Relaxed structures: Pt28BiSi41

A second Bi atom was put on Si sites at different distances from the first, in Bi-doped Pt2Si3. All runs used one cell of 70 atoms, in which the atoms and the lattice relaxed.

Pt28BiSi41 (P-6), relaxed in r2SCAN:
{"group": "P-6", "cell": {"a": 10.392, "c": 12.051}, "sites": [["Bi", "1a", 0, 0, 0], ["Pt", "2h", "1/3", "2/3", 0.113], ["Pt", "2i", "2/3", "1/3", 0.3867], ["Pt", "6l", 0.0509, 0.2538, 0.1172], ["Pt", "6l", 0.0946, 0.479, 0.3874], ["Pt", "6l", 0.2364, 0.1889, 0.3875], ["Pt", "6l", 0.4739, 0.3769, 0.1128], ["Si", "1b", 0, 0, 0.5], ["Si", "2h", "1/3", "2/3", 0.3155], ["Si", "2i", "2/3", "1/3", 0.1853], ["Si", "3j", 0.1446, 0.7147, 0], ["Si", "3j", 0.4313, 0.1396, 0], ["Si", "3k", 0.1443, 0.7172, 0.5], ["Si", "3k", 0.4292, 0.1431, 0.5], ["Si", "6l", 0.0483, 0.2411, 0.3169], ["Si", "6l", 0.0951, 0.4852, 0.1878], ["Si", "6l", 0.2382, 0.1902, 0.1878], ["Si", "6l", 0.4748, 0.3778, 0.3149]]}

Pt28BiSi41 (P-6), relaxed in PBEsol:
{"group": "P-6", "cell": {"a": 10.374, "c": 12.014}, "sites": [["Bi", "1a", 0, 0, 0], ["Pt", "2h", "1/3", "2/3", 0.1126], ["Pt", "2i", "2/3", "1/3", 0.3872], ["Pt", "6l", 0.0511, 0.2545, 0.1167], ["Pt", "6l", 0.0944, 0.4794, 0.3879], ["Pt", "6l", 0.2362, 0.1887, 0.3878], ["Pt", "6l", 0.4737, 0.3765, 0.1124], ["Si", "1b", 0, 0, 0.5], ["Si", "2h", "1/3", "2/3", 0.3164], ["Si", "2i", "2/3", "1/3", 0.1845], ["Si", "3j", 0.1442, 0.7145, 0], ["Si", "3j", 0.4314, 0.1394, 0], ["Si", "3k", 0.1443, 0.7175, 0.5], ["Si", "3k", 0.4291, 0.1431, 0.5], ["Si", "6l", 0.0484, 0.2415, 0.3176], ["Si", "6l", 0.095, 0.4858, 0.1871], ["Si", "6l", 0.2376, 0.1897, 0.1867], ["Si", "6l", 0.4745, 0.3774, 0.3158]]}

Pt14BiSi20 (P1), close pair, relaxed in r2SCAN:
70
Lattice="-1.864 10.1723 0.0839 -8.1285 -6.9123 -0.2811 0.2973 0.1571 12.0614" pbc="T T T"
Si -8.056 -2.24 0.521
Si -5.886 1.035 0.597
Si -7.969 4.426 0.582
Si -4.081 -2.366 0.724
Si -1.959 1.122 0.692
Si -3.968 4.46 0.814
Si -1.888 7.911 0.775
Pt -8.185 -4.497 1.284
Pt -7.944 2.004 1.346
Pt -6.105 -1.219 1.533
Pt -2.145 -1.214 1.579
Pt -3.992 2.119 1.627
Pt -6.101 5.469 1.738
Pt -2.022 5.625 1.695
Si -6.248 -3.44 2.497
Si -6.02 3.103 2.567
Si -3.993 6.719 2.582
Si -8.014 -0.139 2.701
Si -1.966 3.437 2.931
Si -3.942 -0.048 2.985
Bi 0.023 0.003 2.991
Pt -8.164 -4.293 4.108
Pt -7.698 1.916 4.172
Pt -5.815 -1.096 4.298
Pt -3.778 2.348 4.363
Pt -5.256 5.982 4.431
Pt -1.994 -1.075 4.482
Pt -1.612 5.695 4.451
Bi -7.591 4.632 4.865
Si -7.819 -2.206 5.138
Si -5.732 1.125 5.19
Si -3.944 -2.15 5.318
Si -1.88 1.227 5.282
Si -3.64 4.549 5.333
Si -1.747 7.937 5.344
Si -8.103 -4.632 6.594
Si -8.019 2.117 6.644
Si -6.032 -1.178 6.76
Si -3.973 2.219 6.809
Si -2.033 -1.162 6.879
Si -5.808 5.648 6.893
Si -1.872 5.612 6.893
Pt -8.052 -2.39 7.538
Pt -6.048 1.092 7.596
Pt -7.995 4.386 7.614
Pt -4.091 -2.27 7.702
Pt -2.009 1.099 7.683
Pt -3.907 4.441 7.758
Pt -1.942 7.862 7.758
Si -7.929 -0.011 8.738
Si -5.974 -3.421 8.778
Si -3.83 -0.003 8.934
Si 0.099 0.049 8.87
Si -5.849 3.381 8.851
Si -1.816 3.45 8.988
Si -3.789 6.792 9.008
Pt -7.547 -2.017 10.212
Pt -5.433 1.32 10.279
Pt -7.424 4.717 10.275
Pt -3.532 -2.096 10.39
Pt -1.453 1.37 10.359
Pt -1.428 8.209 10.443
Pt -3.435 4.741 10.476
Si -7.665 -4.378 10.948
Si -7.559 2.356 11.012
Si -5.59 -0.989 11.142
Si -1.618 -0.924 11.222
Si -3.515 2.42 11.238
Si -5.525 5.765 11.315
Si -1.516 5.897 11.308

Pt14BiSi20 (P1), close pair, relaxed in PBEsol:
70
Lattice="-1.9875 10.2051 -0.0048 -7.9519 -6.8024 -0.1337 0.1814 0.028 12.0143" pbc="T T T"
Si -7.905 -2.1 0.616
Si -5.789 1.182 0.641
Si -1.915 1.166 0.676
Si -7.947 4.541 0.659
Si -1.964 8.039 0.691
Si -4.02 -2.343 0.769
Si -3.909 4.586 0.861
Pt -7.963 -4.339 1.384
Pt -7.817 2.155 1.408
Pt -2.106 -1.135 1.542
Pt -5.926 -1.037 1.555
Pt -3.851 2.286 1.631
Pt -1.925 5.807 1.668
Pt -6.045 5.581 1.777
Si -6.062 -3.302 2.616
Si -3.938 6.861 2.55
Si -5.908 3.221 2.67
Si -7.924 -0.058 2.915
Si -1.973 3.465 2.868
Si -3.972 -0.027 2.963
Bi 0.017 -0.011 3.007
Pt -8.158 -4.341 4.19
Pt -7.788 2.042 4.217
Pt -6.004 -1.234 4.28
Pt -4.041 2.164 4.348
Pt -2.092 -1.245 4.4
Pt -2.003 5.585 4.405
Pt -5.091 6.086 4.451
Bi -7.537 4.803 4.824
Si -7.992 -2.213 5.165
Si -5.934 1.007 5.21
Si -2.047 1.096 5.179
Si -1.965 7.877 5.213
Si -4.08 -2.176 5.319
Si -3.847 4.34 5.362
Si -7.983 -4.606 6.643
Si -8.051 2.275 6.659
Si -2.037 -1.196 6.811
Si -6.064 -1.144 6.782
Si -4.052 2.149 6.825
Si -2.021 5.583 6.863
Si -5.794 5.744 6.926
Pt -8.014 -2.365 7.569
Pt -6.15 1.149 7.601
Pt -2.046 1.064 7.595
Pt -7.995 4.53 7.609
Pt -2.103 7.857 7.637
Pt -4.098 -2.155 7.702
Pt -3.977 4.397 7.776
Si -7.951 0.02 8.802
Si 0.062 -0.009 8.818
Si -5.92 3.349 8.876
Si -5.88 -3.376 8.951
Si -1.876 3.382 9.02
Si -3.775 -0.029 9.053
Si -3.814 6.74 9.093
Pt -7.628 -2.048 10.232
Pt -5.502 1.215 10.253
Pt -1.604 1.185 10.272
Pt -7.541 4.653 10.281
Pt -1.658 8.125 10.31
Pt -3.67 -2.343 10.369
Pt -3.542 4.627 10.467
Si -7.636 -4.406 10.993
Si -7.574 2.318 11.01
Si -5.633 -1.06 11.114
Si -1.759 -1.087 11.133
Si -3.595 2.326 11.19
Si -1.664 5.846 11.225
Si -5.623 5.634 11.302

Pt14BiSi20 (Pm), middle pair, relaxed in r2SCAN:
{"group": "Pm", "cell": {"a": 10.439, "b": 12.09, "c": 10.44, "beta": 119.97}, "sites": [["Bi", "1a", 0.001, 0, 0.0049], ["Bi", "1a", 0.5723, 0, 0.716], ["Pt", "2c", 0.0486, 0.1171, 0.7988], ["Pt", "2c", 0.092, 0.3879, 0.616], ["Pt", "2c", 0.2065, 0.1169, 0.2557], ["Pt", "2c", 0.2363, 0.3872, 0.0472], ["Pt", "2c", 0.3185, 0.1173, 0.6637], ["Pt", "2c", 0.3857, 0.3879, 0.48], ["Pt", "2c", 0.4719, 0.1126, 0.0935], ["Pt", "2c", 0.5205, 0.3878, 0.9029], ["Pt", "2c", 0.6264, 0.1172, 0.5138], ["Pt", "2c", 0.6659, 0.387, 0.3292], ["Pt", "2c", 0.7578, 0.1236, 0.9688], ["Pt", "2c", 0.8096, 0.388, 0.7629], ["Pt", "2c", 0.9035, 0.1129, 0.3777], ["Pt", "2c", 0.9563, 0.388, 0.1916], ["Si", "1a", 0.1432, 0, 0.4304], ["Si", "1a", 0.2796, 0, 0.8523], ["Si", "1a", 0.4349, 0, 0.2899], ["Si", "1a", 0.7093, 0, 0.1427], ["Si", "1a", 0.8602, 0, 0.5674], ["Si", "1b", 0.0005, 0.5, 0.0001], ["Si", "1b", 0.1461, 0.5, 0.4301], ["Si", "1b", 0.2823, 0.5, 0.8557], ["Si", "1b", 0.4292, 0.5, 0.2852], ["Si", "1b", 0.5726, 0.5, 0.7169], ["Si", "1b", 0.7151, 0.5, 0.1411], ["Si", "1b", 0.8539, 0.5, 0.5685], ["Si", "2c", 0.047, 0.3174, 0.8086], ["Si", "2c", 0.0866, 0.1902, 0.6101], ["Si", "2c", 0.1959, 0.3172, 0.2422], ["Si", "2c", 0.238, 0.1875, 0.0481], ["Si", "2c", 0.3303, 0.3179, 0.6654], ["Si", "2c", 0.3901, 0.19, 0.4849], ["Si", "2c", 0.4729, 0.3154, 0.0933], ["Si", "2c", 0.5141, 0.1895, 0.9042], ["Si", "2c", 0.6229, 0.3175, 0.5226], ["Si", "2c", 0.6665, 0.1875, 0.3243], ["Si", "2c", 0.7612, 0.321, 0.9544], ["Si", "2c", 0.8102, 0.1898, 0.7619], ["Si", "2c", 0.9032, 0.3161, 0.3777], ["Si", "2c", 0.9617, 0.1898, 0.1996]]}

Pt14BiSi20 (Pm), middle pair, relaxed in PBEsol:
{"group": "Pm", "cell": {"a": 10.417, "b": 12.051, "c": 10.421, "beta": 119.95}, "sites": [["Bi", "1b", 0.0052, 0.5, 0.0009], ["Bi", "1b", 0.7165, 0.5, 0.5727], ["Pt", "2c", 0.047, 0.1125, 0.236], ["Pt", "2c", 0.0932, 0.3878, 0.4714], ["Pt", "2c", 0.1919, 0.1117, 0.957], ["Pt", "2c", 0.2568, 0.3836, 0.2078], ["Pt", "2c", 0.3284, 0.1125, 0.6655], ["Pt", "2c", 0.3772, 0.3876, 0.9033], ["Pt", "2c", 0.4804, 0.1118, 0.3864], ["Pt", "2c", 0.5138, 0.3833, 0.6272], ["Pt", "2c", 0.6155, 0.1116, 0.0913], ["Pt", "2c", 0.6634, 0.3832, 0.3178], ["Pt", "2c", 0.7632, 0.1118, 0.8094], ["Pt", "2c", 0.7984, 0.3835, 0.0485], ["Pt", "2c", 0.9026, 0.1118, 0.5199], ["Pt", "2c", 0.9701, 0.3768, 0.7578], ["Si", "1a", 0.1406, 0, 0.7151], ["Si", "1a", 0.285, 0, 0.429], ["Si", "1a", 0.4299, 0, 0.1465], ["Si", "1a", 0.5686, 0, 0.8536], ["Si", "1a", 0.717, 0, 0.5731], ["Si", "1a", 0.8555, 0, 0.282], ["Si", "1a", 0.9999, 0, 0.0003], ["Si", "1b", 0.1427, 0.5, 0.7087], ["Si", "1b", 0.2903, 0.5, 0.4352], ["Si", "1b", 0.4302, 0.5, 0.1431], ["Si", "1b", 0.5677, 0.5, 0.8604], ["Si", "1b", 0.8525, 0.5, 0.2796], ["Si", "2c", 0.0479, 0.3137, 0.2373], ["Si", "2c", 0.0929, 0.1838, 0.4723], ["Si", "2c", 0.2, 0.3111, 0.963], ["Si", "2c", 0.2429, 0.1822, 0.1967], ["Si", "2c", 0.3236, 0.3132, 0.6664], ["Si", "2c", 0.3772, 0.183, 0.9028], ["Si", "2c", 0.4862, 0.311, 0.3916], ["Si", "2c", 0.5226, 0.1819, 0.6234], ["Si", "2c", 0.6094, 0.3103, 0.0859], ["Si", "2c", 0.665, 0.1812, 0.3296], ["Si", "2c", 0.7628, 0.3117, 0.8102], ["Si", "2c", 0.8084, 0.182, 0.0466], ["Si", "2c", 0.9036, 0.3115, 0.5136], ["Si", "2c", 0.9549, 0.1784, 0.7611]]}

Pt14BiSi20 (P1), far pair, relaxed in r2SCAN:
70
Lattice="-1.9757 10.5587 0.304 -7.7823 -7.0094 -0.1911 -0.0121 0.3615 12.0513" pbc="T T T"
Si -3.909 -2.484 0.735
Si -7.831 -2.249 0.68
Si -5.759 1.029 0.814
Si -1.949 1.176 0.841
Si -3.908 4.592 0.979
Si -7.793 4.803 0.97
Si -2.053 8.141 1.047
Pt -7.822 -4.501 1.482
Pt -5.829 -1.325 1.613
Pt -2.066 -1.275 1.65
Pt -7.682 2.143 1.798
Pt -3.906 2.22 1.805
Pt -1.989 5.778 1.834
Pt -5.788 5.737 1.918
Si -7.786 0.007 2.905
Si -3.932 0.024 2.945
Si -5.819 3.515 3.043
Si -5.859 -3.303 3.133
Bi -9.713 3.681 3.137
Si -1.944 3.67 3.155
Si -3.975 7.157 3.268
Pt -7.811 -4.31 4.322
Pt -5.873 -0.865 4.334
Pt -2.104 -0.903 4.434
Pt -3.855 2.765 4.492
Pt -1.965 6.238 4.529
Pt -7.627 2.662 4.588
Pt -5.899 6.229 4.627
Si -7.837 -2.071 5.178
Si -3.974 -2.134 5.231
Si -5.734 1.367 5.286
Si -1.996 1.389 5.324
Si -3.919 4.98 5.403
Si -7.804 4.933 5.49
Si -1.968 8.432 5.508
Si -7.81 -4.613 6.747
Si -5.843 -1.07 6.77
Si -1.981 -1.097 6.82
Si -7.77 2.439 6.949
Si -3.866 2.482 6.894
Si -1.979 5.983 6.947
Si -5.858 5.943 7.046
Pt -3.916 -2.371 7.627
Pt -7.825 -2.326 7.596
Pt -5.826 1.15 7.705
Pt -1.995 1.136 7.738
Pt -3.869 4.716 7.838
Pt -7.808 4.644 7.945
Pt -1.968 8.207 7.917
Si -5.881 -3.464 8.492
Si -7.796 -0.002 8.564
Si -5.742 3.478 8.751
Si -2.09 10.516 8.958
Si -3.868 0.274 9.08
Si -3.979 7.294 9.238
Si -1.956 3.946 9.31
Pt -5.873 -4.942 10.309
Pt -7.909 -1.643 10.341
Pt -3.825 -1.809 10.368
Pt -5.491 1.629 10.42
Pt -1.985 1.785 10.47
Pt -3.917 5.219 10.592
Pt -2.388 8.683 10.624
Si -7.862 -3.998 11.123
Bi -7.819 2.929 11.104
Si -5.817 -0.698 11.204
Si -2.054 -0.538 11.318
Si -3.837 2.921 11.45
Si -5.818 6.402 11.519
Si -2.053 6.423 11.473

Pt14BiSi20 (P1), far pair, relaxed in PBEsol:
70
Lattice="-2.0835 10.3229 0.2008 -7.8226 -6.783 -0.0554 -0.1042 0.2199 12.0026" pbc="T T T"
Si -4.035 -2.39 0.777
Si -8.01 -2.004 0.811
Si -1.986 1.185 0.848
Si -5.83 1.103 0.863
Si -8.085 4.683 0.911
Si -2.231 8.023 0.914
Si -4.116 4.58 0.953
Pt -7.895 -4.257 1.621
Pt -2.157 -1.216 1.64
Pt -5.923 -1.198 1.687
Pt -7.82 2.185 1.75
Pt -3.937 2.251 1.799
Pt -6.084 5.64 1.843
Pt -2.176 5.747 1.786
Si -5.894 -3.306 3.096
Si -7.88 0.105 3.077
Si -3.983 0.064 3.053
Si -5.935 3.454 3.062
Bi -9.898 3.601 3.131
Si -1.998 3.586 3.139
Si -4.103 6.964 3.193
Pt -7.879 -4.268 4.418
Pt -2.139 -1 4.422
Pt -5.946 -0.917 4.382
Pt -7.776 2.456 4.515
Pt -3.951 2.615 4.465
Pt -2.031 5.948 4.483
Pt -6.013 5.969 4.552
Si -4.033 -2.155 5.25
Si -7.91 -2.051 5.274
Si -5.83 1.312 5.279
Si -2.051 1.306 5.293
Si -7.96 4.769 5.424
Si -4.01 4.827 5.365
Si -2.096 8.181 5.4
Si -7.819 -4.516 6.85
Si -5.875 -1.065 6.816
Si -1.949 -1.126 6.829
Si -7.845 2.386 6.902
Si -3.902 2.431 6.887
Si -1.961 5.833 6.915
Si -5.959 5.769 6.986
Pt -3.921 -2.313 7.652
Pt -7.832 -2.24 7.703
Pt -2.013 1.111 7.712
Pt -5.867 1.182 7.677
Pt -3.879 4.683 7.809
Pt -1.984 8.077 7.83
Pt -7.883 4.564 7.878
Si -7.856 0.096 8.686
Si -5.907 -3.284 8.8
Si -5.819 3.505 8.842
Si -0.155 0.14 8.941
Si -3.941 0.129 8.954
Si -4.111 6.966 9.035
Si -2.004 3.727 9.118
Pt -6.273 -5.116 10.3
Pt -4.133 -1.95 10.351
Pt -8.146 -1.619 10.409
Pt -5.614 1.387 10.375
Pt -2.069 1.621 10.413
Pt -4.36 4.895 10.522
Pt -2.648 8.31 10.473
Bi -8.005 2.547 11.026
Si -8.053 -3.915 11.227
Si -2.261 -0.711 11.237
Si -6.029 -0.824 11.252
Si -2.377 6.062 11.329
Si -3.963 2.684 11.389
Si -6.266 6.051 11.376
